Relaxed structures: KLaTi2O6

In KLaTi2O6, every Ti atom was replaced by Zr or Hf. Each began in the structure of KLaTi2O6, and the atoms and the lattice relaxed within its symmetry.

KLaTi2O6 (P4/mmm), relaxed in HSE06 (VASP):
{"group": "P4/mmm", "cell": {"a": 3.892, "c": 7.806}, "sites": [["K", "1a", 0, 0, 0], ["La", "1b", 0, 0, 0.5], ["O", "1c", 0.5, 0.5, 0], ["O", "1d", 0.5, 0.5, 0.5], ["O", "4i", 0, 0.5, 0.2705], ["Ti", "2h", 0.5, 0.5, 0.2432]]}

KLaTi2O6 (P4/mmm), relaxed in mBEEF (VASP):
{"group": "P4/mmm", "cell": {"a": 3.91, "c": 7.825}, "sites": [["K", "1a", 0, 0, 0], ["La", "1b", 0, 0, 0.5], ["O", "1c", 0.5, 0.5, 0], ["O", "1d", 0.5, 0.5, 0.5], ["O", "4i", 0, 0.5, 0.2703], ["Ti", "2h", 0.5, 0.5, 0.2434]]}

KLaZr2O6 (P4/mmm), unstable to distortion according to a learned potential, relaxed in HSE06 (VASP):
{"group": "P4/mmm", "cell": {"a": 4.107, "c": 8.306}, "sites": [["K", "1a", 0, 0, 0], ["La", "1b", 0, 0, 0.5], ["O", "1c", 0.5, 0.5, 0], ["O", "1d", 0.5, 0.5, 0.5], ["O", "4i", 0, 0.5, 0.2843], ["Zr", "2h", 0.5, 0.5, 0.2482]]}

KLaZr2O6 (P4/mmm), unstable to distortion according to a learned potential, relaxed in mBEEF (VASP):
{"group": "P4/mmm", "cell": {"a": 4.118, "c": 8.325}, "sites": [["K", "1a", 0, 0, 0], ["La", "1b", 0, 0, 0.5], ["O", "1c", 0.5, 0.5, 0], ["O", "1d", 0.5, 0.5, 0.5], ["O", "4i", 0, 0.5, 0.2838], ["Zr", "2h", 0.5, 0.5, 0.248]]}

KLaHf2O6 (P4/mmm), unstable to distortion according to a learned potential, relaxed in HSE06 (VASP):
{"group": "P4/mmm", "cell": {"a": 4.075, "c": 8.226}, "sites": [["Hf", "2h", 0.5, 0.5, 0.2475], ["K", "1a", 0, 0, 0], ["La", "1b", 0, 0, 0.5], ["O", "1c", 0.5, 0.5, 0], ["O", "1d", 0.5, 0.5, 0.5], ["O", "4i", 0, 0.5, 0.2815]]}

KLaHf2O6 (P4/mmm), unstable to distortion according to a learned potential, relaxed in PBEsol (Quantum ESPRESSO):
{"group": "P4/mmm", "cell": {"a": 4.074, "c": 8.244}, "sites": [["Hf", "2h", 0.5, 0.5, 0.2478], ["K", "1a", 0, 0, 0], ["La", "1b", 0, 0, 0.5], ["O", "1c", 0.5, 0.5, 0], ["O", "1d", 0.5, 0.5, 0.5], ["O", "4i", 0, 0.5, 0.2829]]}

KLaHf2O6 (P4/mmm), unstable to distortion according to a learned potential, relaxed in mBEEF (VASP):
{"group": "P4/mmm", "cell": {"a": 4.076, "c": 8.221}, "sites": [["Hf", "2h", 0.5, 0.5, 0.2471], ["K", "1a", 0, 0, 0], ["La", "1b", 0, 0, 0.5], ["O", "1c", 0.5, 0.5, 0], ["O", "1d", 0.5, 0.5, 0.5], ["O", "4i", 0, 0.5, 0.2804]]}

KLaHf2O6 (P4/mmm), held on the lattice of KLaTi2O6, relaxed in HSE06 (VASP):
{"group": "P4/mmm", "cell": {"a": 3.892, "c": 7.808}, "sites": [["Hf", "2h", 0.5, 0.5, 0.2452], ["K", "1a", 0, 0, 0], ["La", "1b", 0, 0, 0.5], ["O", "1c", 0.5, 0.5, 0], ["O", "1d", 0.5, 0.5, 0.5], ["O", "4i", 0, 0.5, 0.2811]]}

KLaHf2O6 (P4/mmm), held on the lattice of KLaTi2O6, relaxed in PBEsol (Quantum ESPRESSO):
{"group": "P4/mmm", "cell": {"a": 3.885, "c": 7.803}, "sites": [["Hf", "2h", 0.5, 0.5, 0.2453], ["K", "1a", 0, 0, 0], ["La", "1b", 0, 0, 0.5], ["O", "1c", 0.5, 0.5, 0], ["O", "1d", 0.5, 0.5, 0.5], ["O", "4i", 0, 0.5, 0.2828]]}

KLaHf2O6 (P4/mmm), held on the lattice of KLaTi2O6, relaxed in mBEEF (VASP):
{"group": "P4/mmm", "cell": {"a": 3.911, "c": 7.822}, "sites": [["Hf", "2h", 0.5, 0.5, 0.2453], ["K", "1a", 0, 0, 0], ["La", "1b", 0, 0, 0.5], ["O", "1c", 0.5, 0.5, 0], ["O", "1d", 0.5, 0.5, 0.5], ["O", "4i", 0, 0.5, 0.2801]]}
